Orthorhombic WMnO4 from first principles

WMnO4 was modelled from CrMnO4 (P2/m; itself made from MnO2 by substitution) by replacing Cr by W.

Method
The geometry is from PBEsol (VASP, 520 eV cutoff) under symmetry constraints. Single-point runs followed with r2SCAN (VASP). Values from the machine-learned potential SevenNet-0 follow a separate relaxation.

Computing times, on virtual CPUs of a shared server
Method | k-points | One run
PBEsol (VASP) | 9×14×9 | 2.4 min on 4 CPUs
r2SCAN (VASP) | 9×14×9 | 2.7 min on 12 CPUs
SevenNet-0 | n/a | under 1 s on 1 CPU
One run is the wall time to compute the 6-atom cell from scratch, at fixed geometry with those k-points, plus any analysis of its bands, orbitals and charges, which differs between methods.

The density of states is a broadened average over interpolated bands, and can be 20% or more from the value at the Fermi level itself. PBEsol often misses the gap of magnetic compounds like this one. The formation energy's elemental references include antiferromagnetic fcc Mn. Bulk WMnO4 was computed with parallel spins. At its relaxed geometry under PBEsol, one antiparallel start ends within 15 meV per magnetic atom, so the true order is left open.

Structure
Orthorhombic, Cmmm (No. 65), with a = 6.483 Å, b = 6.773 Å, c = 2.922 Å
O 4j (0, 0.201, 1/2), 4g (0.294, 0, 0)
W 2a (0, 0, 0)
Mn 2c (0, 1/2, 1/2)

Properties
Property | Method and value
Formation energy (eV/atom) | PBEsol gives −1.957
Spin moment per atom (μB) | PBEsol gives 0.71, r2SCAN gives 0.73
Volume per atom (Å³) | PBEsol gives 10.69, SevenNet-0 gives 12.34
Bulk modulus (GPa) | SevenNet-0 gives 121
Density of states at E_F (states/eV per atom) | PBEsol gives 0.33, r2SCAN gives 0.24

It has no band gap in PBEsol, and the states at the Fermi level are mainly Mn d and W d.

Experiment
A sample of this composition has been made, with a cell that fits P2/c (quoted by Xiao et al., 2016).

Stability
At 0 K, SevenNet-0 finds it unstable, with imaginary vibration at the zone centre (down to 29i cm⁻¹).